Relaxed structures: MgHg3ZnTe5

In MgHg3ZnTe5, one Te atom in 15 (site 3 of 5) was replaced by Se or I. All runs used one cell of 30 atoms, in which the atoms and the lattice relaxed.

Se substituting for Te (site 3 of 5) in MgHg3ZnTe5 (Cm), 1 in 15, relaxed in r2SCAN:
30
Lattice="-6.8171 -3.9351 0.0008 -6.8171 3.9351 -0.0008 0 2.6273 -18.6355" pbc="T T T"
Hg -6.819 -1.307 -18.603
Hg -9.087 2.628 -18.604
Hg -4.545 2.624 -18.554
Te -11.362 1.327 -17.549
Te -6.827 1.31 -17.541
Te -2.263 1.31 -17.541
Mg -11.362 1.326 -14.752
Mg -6.829 1.306 -14.745
Mg -2.261 1.306 -14.745
Te -9.11 -0.009 -13.814
Te -4.545 0.022 -13.813
Te -6.797 3.926 -13.815
Zn -9.202 -0.06 -11.154
Zn -4.545 0.131 -11.154
Zn -6.705 3.875 -11.155
Se -4.545 2.627 -10.46
Te -6.818 -1.308 -10.445
Te -9.089 2.627 -10.446
Hg -4.545 2.625 -7.734
Hg -6.818 -1.312 -7.626
Hg -9.089 2.623 -7.627
Te -11.362 1.292 -6.626
Te -6.796 1.323 -6.626
Te -2.293 1.323 -6.626
Hg -11.362 1.296 -3.8
Hg -6.782 1.323 -3.8
Hg -2.307 1.323 -3.8
Te -9.073 0.012 -2.78
Te -6.834 3.947 -2.781
Te -4.545 -0.016 -2.747

Se substituting for Te (site 3 of 5) in MgHg3ZnTe5 (Cm), 1 in 15, relaxed in PBEsol (doubtful: it relaxed to a cell whose proportions differ from the given one's by over 8%):
30
Lattice="-6.7637 -3.9043 0.001 -6.7635 3.9039 -0.0011 -0.0001 2.6076 -18.4971" pbc="T T T"
Hg -6.766 -1.294 -18.47
Hg -9.016 2.61 -18.471
Hg -4.509 2.606 -18.43
Te -11.273 1.318 -17.442
Te -6.772 1.303 -17.432
Te -2.246 1.303 -17.432
Mg -11.273 1.316 -14.651
Mg -6.777 1.294 -14.643
Mg -2.242 1.294 -14.643
Te -9.039 -0.01 -13.697
Te -4.509 0.021 -13.696
Te -6.743 3.894 -13.698
Zn -9.128 -0.059 -11.053
Zn -4.509 0.128 -11.053
Zn -6.654 3.845 -11.055
Te -6.764 -1.298 -10.361
Te -9.018 2.606 -10.362
Se -4.509 2.606 -10.368
Hg -4.509 2.604 -7.678
Hg -6.765 -1.302 -7.565
Hg -9.017 2.602 -7.566
Te -11.273 1.281 -6.573
Te -6.743 1.312 -6.573
Te -2.275 1.312 -6.573
Hg -11.273 1.29 -3.775
Hg -6.736 1.312 -3.776
Hg -2.282 1.312 -3.776
Te -9.004 0.011 -2.764
Te -6.777 3.915 -2.765
Te -4.509 -0.012 -2.736

I substituting for Te (site 3 of 5) in MgHg3ZnTe5 (Cm), 1 in 15, relaxed in r2SCAN:
30
Lattice="-6.9376 -4.0061 0.0004 -6.9376 4.0061 -0.0004 0 2.6725 -18.756" pbc="T T T"
Hg -6.935 -1.334 -18.701
Hg -9.252 2.672 -18.701
Hg -4.625 2.677 -18.71
Te -11.563 1.336 -17.709
Te -6.936 1.34 -17.719
Te -2.314 1.34 -17.719
Mg -11.563 1.348 -14.934
Mg -6.947 1.332 -14.94
Mg -2.303 1.332 -14.94
Te -9.255 -0.003 -14.026
Te -4.625 0.01 -14.026
Te -6.933 4.003 -14.026
Zn -4.625 -0.23 -11.409
Zn -9.058 0.112 -11.407
Zn -7.129 4.119 -11.407
I -4.625 2.676 -10.57
Te -6.939 -1.335 -10.523
Te -9.249 2.671 -10.524
Hg -6.936 -1.337 -7.615
Hg -9.252 2.669 -7.616
Hg -4.625 2.665 -7.01
Te -6.995 1.301 -6.611
Te -2.255 1.301 -6.611
Te -11.563 1.395 -6.612
Hg -6.975 1.319 -3.708
Hg -2.275 1.319 -3.708
Hg -11.563 1.379 -3.71
Te -9.273 -0.01 -2.781
Te -4.625 0.03 -2.786
Te -6.914 3.996 -2.781

I substituting for Te (site 3 of 5) in MgHg3ZnTe5 (Cm), 1 in 15, relaxed in PBEsol (doubtful: it relaxed to a cell whose proportions differ from the given one's by over 8%):
30
Lattice="-6.8565 -3.9824 -0.007 -6.8567 3.9826 0.0069 -0.0002 2.6226 -18.5205" pbc="T T T"
Hg -6.853 -1.343 -18.474
Hg -9.147 2.64 -18.467
Hg -4.571 2.642 -18.467
Te -11.428 1.299 -17.516
Te -6.858 1.301 -17.526
Te -2.285 1.301 -17.526
Mg -6.871 1.292 -14.756
Mg -2.271 1.292 -14.756
Mg -11.428 1.32 -14.747
Te -9.154 -0.043 -13.834
Te -4.571 -0.019 -13.831
Te -6.845 3.94 -13.826
Zn -4.571 -0.208 -11.223
Zn -8.964 0.074 -11.231
Zn -7.034 4.056 -11.224
Te -6.855 -1.363 -10.37
Te -9.143 2.62 -10.363
I -4.571 2.61 -10.398
Hg -6.855 -1.334 -7.517
Hg -9.143 2.649 -7.51
Hg -4.571 2.638 -7.053
Te -6.908 1.279 -6.529
Te -2.235 1.279 -6.529
Te -11.428 1.359 -6.533
Hg -6.879 1.326 -3.663
Hg -2.264 1.326 -3.663
Hg -11.428 1.363 -3.671
Te -9.158 -0.01 -2.765
Te -4.571 0.014 -2.765
Te -6.841 3.972 -2.758
